Monoclinic TaSnTe4 from first principles

This crystal was derived from TaSnSe4 (P2/m; itself made from SnSe2 by substitution) by replacing Se by Te.

The geometry is from PBE+D3(BJ) (420 eV cutoff) under symmetry constraints.

Computing times, on virtual CPUs of a shared Intel Xeon (Granite Rapids) server
Method | k-points | One run
PBE+D3(BJ) | 7×11×6 | 3.2 min on 2 CPUs
r2SCAN+D3(BJ) | 7×11×6 | 2.9 min on 1 CPU
One run is the wall time to compute the 6-atom cell from scratch, at fixed geometry with those k-points, plus any analysis of its bands, orbitals and charges, which differs between methods.

The density of states is a broadened average over interpolated bands, and can be 20% or more from the value at the Fermi level itself.

Formation energy (eV/atom): PBE+D3(BJ) gives −0.209
Volume per atom (Å³): PBE+D3(BJ) gives 29.26
Density of states at E_F (states/eV per atom): PBE+D3(BJ) gives 0.44

It has no band gap in PBE+D3(BJ), and the states at the Fermi level are mainly Te p and Ta d.

The crystal is monoclinic, P2/m (No. 10), with a = 6.285 Å, b = 3.768 Å, c = 7.426 Å, β = 93.4°. Its sites are Te 2n (0.732, 1/2, 0.148), 2m (0.277, 0, 0.304); Sn 1f (0, 1/2, 1/2); Ta 1a (0, 0, 0).